Crystal record: MnFe2CoNi2 (Pmmm)

This crystal was derived from MnFe2PtNi2 (Pmmm; itself made from NiFe by substitution) by replacing Pt by Co.

Method
VASP relaxed the cell in PBEsol, with PBE PAW potentials (Mn_pv, Fe, Co, Ni), a 500 eV cutoff, Gaussian smearing of 0.1 eV. That geometry also served for r2SCAN (VASP).

Computing times, on virtual CPUs of a shared AMD EPYC server
Method | k-points | One run
PBEsol (VASP) | 14×10×5 | not given
r2SCAN (VASP) | 14×10×5 | not given
PBEsol+DMFT (w2dynamics) | 16×12×6 | 15 min on 16 CPUs
One run is the wall time to compute the 6-atom cell from scratch, at fixed geometry with those k-points, plus any analysis of its bands, orbitals and charges, which differs between methods. DMFT's k-points and times are for primitive cells, which can have fewer atoms, and one run covers its bands and all the iterations of its loop.

The formation energy's elemental references include antiferromagnetic fcc Mn. The density of states is a broadened average over interpolated bands, and can be 20% or more from the value at the Fermi level itself. Bulk MnFe2CoNi2 was computed with parallel spins. At its relaxed geometry under PBEsol, one antiparallel start ends within 15 meV per magnetic atom, so the true order is left open.

Structure
The crystal is orthorhombic, Pmmm (No. 47), with a = 2.633 Å, b = 3.242 Å, c = 7.845 Å. Its sites are Mn 1c (0, 0, 1/2); Fe 2q (0, 0, 0.161); Ni 2t (1/2, 1/2, 0.330); Co 1f (1/2, 1/2, 0).

Stability
In PBEsol it is unstable against its elements.

Properties
Method | Formation energy (eV/atom) | Spin moment per atom (μB) | Volume per atom (Å³) | Density of states at E_F (states/eV per atom)
PBEsol | 0.047 | 1.92 | 11.16 | 1.12
r2SCAN | n/a | 2.11 | n/a | 0.67

It has no band gap in PBEsol, and the states at the Fermi level are mainly Fe d and Ni d. The machine-learned potential SevenNet-l3i5 has no result, as it relaxes the crystal to another structure. Dynamical mean-field theory (PBEsol+DMFT in w2dynamics; U = 7.3 eV and J = 0.88 eV on Co d; U = 6.6 eV and J = 0.82 eV on Fe d; U = 6 eV and J = 0.76 eV on Mn d; U = 8.5 eV and J = 0.93 eV on Ni d) describes the paramagnet at 600 K. Such results depend on U and J. The paramagnet is a bad metal, in which d electrons of Mn and Fe scatter too strongly to form quasiparticles, so it has no mass enhancement. It has unscreened d moments of up to 3.3 μB.